Magnetic moments of NaTi4Ni3O12 (Im-3)

The starting structure is that of NaV4Mn3O12 (R-3), with Mn replaced by Ni, and V replaced by Ti.

Method
VASP relaxed the atoms and the lattice in PBE+U, with PBE PAW potentials (O, Na_pv, Ti_pv, Ni_pv), a 520 eV cutoff, Gaussian smearing of 0.05 eV, U = 6.2 eV on Ni d and 4×4×4 k-points along the computed cell's own vectors. r2SCAN was run once at that geometry, with no U, from the same starting spins. The spins are collinear and spin–orbit coupling is left out, so no moment has an orbital part. An atom's moment is the part within a sphere round it, so the atoms' moments needn't add up to the cell's. In a test, such moments on V to Ni lay typically 0.2 to 0.4 μB from measured ordered moments. In a test, a search of spin orders like the one below ended with antiparallel spins for three in four known antiferromagnets, and with parallel ones for seven in eight ferromagnets.

Computing times, on virtual CPUs of a shared server
Method | k-points | Work | Runs | Total CPU time
PBE+U (VASP) | 4×4×4 | 1 cell of 20 atoms, relaxed | 8 | 4 h
r2SCAN (VASP) | 4×4×4 | 1 cell of 20 atoms, fixed geometry | 1 | 16 min
A total includes any relaxation, mostly from another method's geometry, and further runs for band edges, spin states, other properties or references, whose cells and meshes can differ.

In a metal, r2SCAN tends to overstate moments. The PBE+U formation energy is against the pure elements, each relaxed by the same method but with no U on Ni. It includes the fitted corrections of Wang et al. (2021) that the Materials Project uses: −0.687 eV for each O and −2.541 eV for each Ni. In a test on known compounds, such values lay typically 0.05 eV per atom from measured enthalpies, and over 0.18 in one case of ten. It doesn't show whether the crystal is stable against other compounds.

Structure
The crystal is cubic (Im-3). Its 20-atom cell in JSON:
{"lattice_angstrom": [[5.2731, 3.0444, 2.1527], [-5.2731, 3.0444, 2.1527], [0.0, -6.0889, 2.1527]], "species": ["O", "O", "O", "O", "O", "O", "O", "O", "O", "O", "O", "O", "Na", "Ti", "Ti", "Ti", "Ti", "Ni", "Ni", "Ni"], "fractional": [[0.3077, 0.4923, 0.1846], [0.3077, 0.1232, 0.8154], [0.6923, 0.8768, 0.1846], [0.6923, 0.5077, 0.8154], [0.1846, 0.3077, 0.4923], [0.8154, 0.3077, 0.1232], [0.1846, 0.6923, 0.8768], [0.8154, 0.6923, 0.5077], [0.4923, 0.1846, 0.3077], [0.1232, 0.8154, 0.3077], [0.8768, 0.1846, 0.6923], [0.5077, 0.8154, 0.6923], [0.0, 0.0, 0.0], [0.5, 0.5, 0.5], [0.0, 0.5, 0.0], [0.5, 0.0, 0.0], [0.0, 0.0, 0.5], [0.5, 0.5, 0.0], [0.0, 0.5, 0.5], [0.5, 0.0, 0.5]]}

Spin moments in μB, in the same order of atoms:
PBE+U: −0.03 −0.03 −0.03 −0.03 −0.03 −0.03 −0.03 −0.03 −0.03 −0.03 −0.03 −0.03 0.00 0.05 0.05 0.05 0.05 1.69 1.69 1.69
r2SCAN: 0.02 0.02 0.02 0.02 0.02 0.02 0.02 0.02 0.02 0.02 0.02 0.02 0.00 0.04 0.04 0.04 0.04 1.46 1.46 1.46

Results
Net spin moment of the 20-atom cell: PBE+U gives 5.00 μB, r2SCAN gives 5.00 μB
Formation energy: PBE+U gives −2.567 eV/atom
Volume: PBE+U gives 10.37 Å³ per atom

In PBE+U the state given has parallel spins, and no gap or one of under 0.1 eV. Its spins started with sizes of 0.6 μB on Ti and 3 μB on Ni. The crystal was first relaxed from a start with parallel spins, and one other pattern of signs was then tried at that geometry. The first state is the one given. The other had antiparallel spins that don't cancel, with a net moment of 1.67 μB for this cell, and lay 2 meV per atom of Ni above it. So small a difference leaves the true order open. The relaxation kept the symmetry of the atoms and their starting spins. Any distortions of under 0.02 Å were then averaged out. The crystal started in the space group R-3 and ended in Im-3.